Hexagonal Cs2KCo3F9 from first principles

The starting structure is that of CsFeF3 (P63/mmc), with Fe replaced by Co, and the Cs on one of its sites replaced by K.

Method
VASP relaxed the atoms and the lattice in PBE+U, with PBE PAW potentials (F, K_sv, Co, Cs_sv), a 520 eV cutoff, Gaussian smearing of 0.05 eV, U = 3.32 eV on Co d and 4×4×2 k-points along the computed cell's own vectors. r2SCAN was run once at that geometry, with no U, from the same starting spins. The spins are collinear and spin–orbit coupling is left out, so no moment has an orbital part. An atom's moment is the part within a sphere round it, so the atoms' moments needn't add up to the cell's. In a test, such moments on V to Ni lay typically 0.2 to 0.4 μB from measured ordered moments. In a test, a search of spin orders like the one below ended with antiparallel spins for three in four known antiferromagnets, and with parallel ones for seven in eight ferromagnets.

Computing times, on virtual CPUs of a shared Intel Xeon server
Method | k-points | Work | Runs | Total CPU time
PBE+U (VASP) | 4×4×2 | 1 cell of 30 atoms, relaxed | 11 | 25 h
r2SCAN (VASP) | 4×4×2 | 1 cell of 30 atoms, fixed geometry | 1 | 38 h
A total includes any relaxation, mostly from another method's geometry, and further runs for band edges, spin states, other properties or references, whose cells and meshes can differ.

The PBE+U formation energy is against the pure elements, each relaxed by the same method but with no U on Co. It includes the fitted corrections of Wang et al. (2021) that the Materials Project uses: −0.462 eV for each F and −1.638 eV for each Co. In a test on known compounds, such values lay typically 0.05 eV per atom from measured enthalpies, and over 0.18 in one case of ten. It doesn't show whether the crystal is stable against other compounds.

Results
Net spin moment of the 30-atom cell: PBE+U gives 18.00 μB, r2SCAN gives 18.00 μB
Formation energy: PBE+U gives −2.627 eV/atom
Volume: PBE+U gives 15.89 Å³ per atom

In PBE+U the state given has parallel spins, and a gap at the computed k-points. Its spins started with sizes of 4 μB on Co. The crystal was first relaxed from a start with parallel spins, and two other patterns of signs were then tried at that geometry. The first state was taken further. The nearest other had antiparallel spins that don't cancel, with a net moment of 12.15 μB for this cell, and lay 275 meV per atom of Co above it. An order that wasn't tried may lie lower. While the symmetry was kept, the lowest of these states had partly filled d levels and no gap. So it was relaxed again with no symmetry, which lets the d orbitals fill otherwise. That lowered it by 60 meV per atom, and gave the structure and values here. The orders weren't compared again. Any distortions of under 0.02 Å were then averaged out.

Structure
The crystal is hexagonal (P63/mmc). Its 30-atom cell in extended XYZ format, in Å:
30
Lattice="6.113 0 0 -3.0565 5.294 0 0 0 14.7287" pbc="T T T"
F -1.567 4.431 8.579
F -0.001 1.717 13.504
F 1.566 4.431 13.504
F -1.567 4.431 13.504
F 4.623 0.857 6.139
F 1.489 0.857 1.215
F -1.325 2.761 11.041
F 3.056 0.232 3.677
F 1.732 2.526 3.677
F 1.324 2.761 11.041
F -0.001 5.056 11.041
F 4.38 2.526 3.677
F 1.566 4.431 8.579
F 3.056 3.571 1.215
F 4.623 0.857 1.215
F 1.489 0.857 6.139
F -0.001 1.717 8.579
F 3.056 3.571 6.139
K 3.056 5.291 11.041
K 3.056 5.291 3.677
Co 3.056 5.291 7.359
Co 3.056 1.761 2.251
Co -0.001 3.526 9.615
Co -0.001 3.526 12.468
Co 3.056 1.761 5.103
Co 3.056 5.291 14.724
Cs 3.056 1.761 8.787
Cs -0.001 3.526 1.423
Cs -0.001 3.526 5.931
Cs 3.056 1.761 13.295

Spin moments in μB, in the same order of atoms:
PBE+U: 0.05 0.05 0.05 0.05 0.05 0.05 0.06 0.06 0.06 0.06 0.06 0.06 0.05 0.05 0.05 0.05 0.05 0.05 0.00 0.00 2.82 2.80 2.80 2.80 2.80 2.82 0.00 0.00 0.00 0.00
r2SCAN: 0.06 0.06 0.06 0.06 0.06 0.06 0.07 0.07 0.07 0.07 0.07 0.07 0.06 0.06 0.06 0.06 0.06 0.06 0.00 0.00 2.80 2.77 2.77 2.77 2.77 2.80 0.00 0.00 0.00 0.00